Relaxed structures: Sc3RhPd2Ga3

One point defect at a time was put into Sc3RhPd2Ga3: Rh-on-Sc antisite; Pd vacancy; H interstitial. The perfect cell has 27 atoms. Its lattice was held, and the atoms relaxed.

A neutral Rh-on-Sc antisite in Sc3RhPd2Ga3 (P-62m), 27-atom cell, relaxed in r2SCAN (VASP):
{"group": "Amm2", "cell": {"a": 9.838, "b": 12.702, "c": 7.333}, "sites": [["Ga", "2b", 0.5, 0, 0.7388], ["Ga", "4c", 0.1462, 0, 0.7022], ["Ga", "4e", 0.5, 0.1246, 0.1268], ["Ga", "8f", 0.1557, 0.1345, 0.1535], ["Pd", "4e", 0.5, 0.166, 0.4988], ["Pd", "8f", 0.1595, 0.171, 0.5047], ["Rh", "2a", 0, 0, 0.3701], ["Rh", "2a", 0, 0, 0.9936], ["Rh", "4c", 0.304, 0, 0.9881], ["Sc", "4c", 0.3262, 0, 0.3887], ["Sc", "4d", 0, 0.1887, 0.8175], ["Sc", "8f", 0.3327, 0.1946, 0.8051]]}

A neutral Rh-on-Sc antisite in Sc3RhPd2Ga3 (P-62m), 27-atom cell, relaxed in PBEsol (VASP):
{"group": "Amm2", "cell": {"a": 9.682, "b": 12.643, "c": 7.3}, "sites": [["Ga", "2b", 0.5, 0, 0.7325], ["Ga", "4c", 0.1477, 0, 0.7021], ["Ga", "4e", 0.5, 0.1277, 0.1301], ["Ga", "8f", 0.157, 0.1354, 0.1531], ["Pd", "4e", 0.5, 0.1662, 0.4991], ["Pd", "8f", 0.1594, 0.1708, 0.5044], ["Rh", "2a", 0, 0, 0.3701], ["Rh", "2a", 0, 0, 0.9942], ["Rh", "4c", 0.3076, 0, 0.9888], ["Sc", "4c", 0.3255, 0, 0.3873], ["Sc", "4d", 0, 0.1883, 0.8176], ["Sc", "8f", 0.3326, 0.194, 0.8057]]}

A neutral Pd vacancy in Sc3RhPd2Ga3 (P-62m), 27-atom cell, relaxed in r2SCAN (VASP):
{"group": "P-6", "cell": {"a": 7.333, "c": 9.838}, "sites": [["Ga", "3j", 0.0056, 0.2412, 0], ["Ga", "6l", 0.2865, 0.001, 0.3394], ["Pd", "1c", "1/3", "2/3", 0], ["Pd", "2h", "1/3", "2/3", 0.3283], ["Pd", "2i", "2/3", "1/3", 0.3433], ["Rh", "1b", 0, 0, 0.5], ["Rh", "2g", 0, 0, 0.2013], ["Sc", "3k", 0.0075, 0.6276, 0.5], ["Sc", "6l", 0.3983, 0.3891, 0.1667]]}

A neutral Pd vacancy in Sc3RhPd2Ga3 (P-62m), 27-atom cell, relaxed in PBEsol (VASP):
{"group": "P-6", "cell": {"a": 7.3, "c": 9.682}, "sites": [["Ga", "3j", 0.0068, 0.2475, 0], ["Ga", "6l", 0.2871, 0.001, 0.3387], ["Pd", "1c", "1/3", "2/3", 0], ["Pd", "2h", "1/3", "2/3", 0.3265], ["Pd", "2i", "2/3", "1/3", 0.3446], ["Rh", "1b", 0, 0, 0.5], ["Rh", "2g", 0, 0, 0.1988], ["Sc", "3k", 0.0086, 0.6285, 0.5], ["Sc", "6l", 0.3984, 0.3877, 0.1665]]}

A neutral H interstitial in Sc3RhPd2Ga3 (P-62m), 27-atom cell, relaxed in r2SCAN (VASP):
28
Lattice="7.3333 0 0 -3.6666 6.3508 0 0 0 9.8378" pbc="T T T"
Rh -0.018 0.047 0
Sc 4.458 0.07 0
H 3.649 2.163 0
Sc 1.43 2.508 0
Sc 5.057 3.911 0
Pd -0.018 4.28 1.622
Ga 1.986 0.03 1.664
Ga -1.007 1.79 1.664
Ga 2.632 4.669 1.662
Pd 3.648 2.163 1.783
Rh -0.018 0.046 3.342
Sc 4.493 0.028 3.296
Sc 1.377 2.499 3.295
Sc -2.259 3.962 3.296
Ga 2.034 0.056 4.919
Ga 6.28 1.818 4.919
Pd 3.648 2.163 4.919
Pd -0.018 4.28 4.919
Ga 2.631 4.614 4.919
Rh -0.018 0.046 6.496
Sc 4.493 0.028 6.542
Sc 1.377 2.499 6.542
Sc -2.259 3.962 6.542
Pd 3.648 2.163 8.055
Ga 1.986 0.03 8.174
Ga -1.007 1.79 8.174
Pd -0.018 4.28 8.216
Ga 2.632 4.669 8.175

A neutral H interstitial in Sc3RhPd2Ga3 (P-62m), 27-atom cell, relaxed in PBEsol (VASP):
28
Lattice="7.2997 0 0 -3.6498 6.3217 0 0 0 9.6819" pbc="T T T"
Rh -0.018 0.046 0
Sc 4.447 0.074 0
H 3.632 2.153 0
Sc 1.424 2.487 0
Sc 5.025 3.898 0
Ga 1.995 0.035 1.633
Ga -1.015 1.795 1.633
Pd -0.018 4.26 1.589
Ga 2.615 4.63 1.633
Pd 3.632 2.153 1.782
Sc 4.484 0.017 3.244
Sc 1.356 2.483 3.244
Sc -2.245 3.959 3.244
Rh -0.018 0.046 3.279
Ga 2.036 0.063 4.841
Ga 6.239 1.817 4.841
Pd 3.632 2.153 4.841
Pd -0.018 4.26 4.841
Ga 2.619 4.579 4.841
Rh -0.018 0.046 6.403
Sc 4.484 0.017 6.438
Sc 1.356 2.483 6.438
Sc -2.245 3.959 6.438
Pd 3.632 2.153 7.9
Ga 1.995 0.035 8.049
Ga -1.015 1.795 8.049
Ga 2.615 4.63 8.049
Pd -0.018 4.26 8.093
